Crystal record: RhPt4Al5 (P4/m)

RhPt4Al5 was built from IrPt4Al5 (P4/m; itself made from PtAl by substitution) by replacing Ir by Rh.

How was it computed?
We optimised the atoms and lattice with plane-wave r2SCAN in our DFT code, keeping the symmetry. We then ran the hybrid HSE06 (our DFT code) on the result. For comparison we relaxed it with PBEsol (our DFT code).

Computing times, on virtual CPUs of a shared AMD EPYC server
Method | k-points | One run
r2SCAN (our DFT code) | 4×4×10 | 44 s on 1 CPU
r2SCAN (VASP) | 4×4×10 | not given
PBEsol (our DFT code) | 4×4×10 | 26 s on 1 CPU
TPSS (VASP) | 4×4×10 | not given
TM (VASP) | 4×4×10 | not given
HSE06 (our DFT code) | 4×4×10 | 58 s on 4 CPUs
HSE12s+SOC (our DFT code) | 4×4×10 | 2.9 min on 12 CPUs
One run is the wall time to compute the 10-atom cell from scratch, at fixed geometry with those k-points, plus any analysis of its bands, orbitals and charges, which differs between methods.

HSE06 tends to make a metal's bands too wide and its moments too large, so a GGA is often nearer to measurement. The density of states is a broadened average over interpolated bands, and can be 20% or more from the value at the Fermi level itself. The k-mesh alone can make changes of about 3% in the density of states, so its trend here is hardly resolved.

Where are the atoms?
The crystal is tetragonal (P4/m). Its primitive cell in fractional coordinates:
a, b, c = 6.825, 6.825, 3.05 Å; α, β, γ = 90°, 90°, 90°
Al 0 0 0
Al 0.1984 0.4089 0
Al 0.4089 0.8016 0
Al 0.5911 0.1984 0
Al 0.8016 0.5911 0
Rh 0.5 0.5 0.5
Pt 0.8825 0.292 0.5
Pt 0.1175 0.708 0.5
Pt 0.292 0.1175 0.5
Pt 0.708 0.8825 0.5

What is known of its stability?
At 0 K, PBEsol finds an imaginary vibration in a supercell of 200 atoms, which may only come from too few k-points.

What does the calculation predict?
Property | r2SCAN | HSE06 | PBEsol
Formation energy (eV/atom) | −1.018 | n/a | −0.962
Volume per atom (Å³) | 14.21 | n/a | 14.12
Bulk modulus (GPa) | n/a | n/a | 194
Density of states at E_F (states/eV per atom) | 0.30 | 0.23 | 0.33
Highest phonon at Γ (cm⁻¹) | n/a | n/a | 356

It has no band gap in r2SCAN. It has none in HSE06 or HSE12s+SOC either. With 6×6×14 k-points in place of 4×4×10, r2SCAN gives a density of states at E_F of 0.35 states/eV per atom.